Relaxed structures: IrNiSi2

Films of IrNiSi2 were cut with (010) or (100) faces. Each has the bulk's composition, and bare surfaces. Indices refer to the conventional cell of the ordered crystal (Pmn21). The in-plane lattice was held at the bulk's, and all atoms relaxed.

The (010) surface of IrNiSi2 (Pmn21), 10.5 Å film, relaxed in PBE (VASP):
16
Lattice="5.9157 0 0 0 3.4768 0 0 0 22.8059" pbc="T T F"
Si 2.53 1.738 6.677
Ir 1.102 0 7.477
Ni 4.703 1.738 7.459
Si 3.474 0 8.332
Si 0.488 1.738 9.097
Ni 1.8 0 10.075
Ir 4.116 1.738 10.084
Si 5.449 0 11.023
Si 2.491 1.738 11.783
Ir 1.158 0 12.721
Ni 4.758 1.738 12.731
Si 3.446 0 13.709
Si 0.516 1.738 14.473
Ni 1.746 0 15.347
Ir 4.06 1.738 15.329
Si 5.488 0 16.129

The (100) surface of IrNiSi2 (Pmn21), 12.2 Å film, relaxed in PBE (VASP):
28
Lattice="5.2652 0 0 0 5.9157 0 0 0 23.4322" pbc="T T F"
Si 4.885 0.381 6.583
Si 2.238 2.648 6.58
Ir 4.051 4.116 6.594
Ni 1.375 4.73 6.711
Ir 1.307 1.173 8.158
Ni 3.929 1.764 8.215
Si 3.001 5.407 8.243
Si 0.319 3.449 8.274
Si 4.901 0.496 9.95
Si 2.265 2.463 9.969
Ir 3.961 4.109 10.036
Ni 1.328 4.746 10.007
Ir 1.263 1.159 11.716
Ni 3.918 1.784 11.716
Si 0.378 3.428 11.716
Si 2.984 5.484 11.716
Ir 3.961 4.109 13.396
Ni 1.328 4.746 13.425
Si 4.901 0.496 13.482
Si 2.265 2.463 13.463
Ni 3.929 1.764 15.217
Si 0.319 3.449 15.158
Si 3.001 5.407 15.189
Ir 1.307 1.173 15.274
Ni 1.375 4.73 16.721
Si 4.885 0.381 16.849
Ir 4.051 4.116 16.839
Si 2.238 2.648 16.852
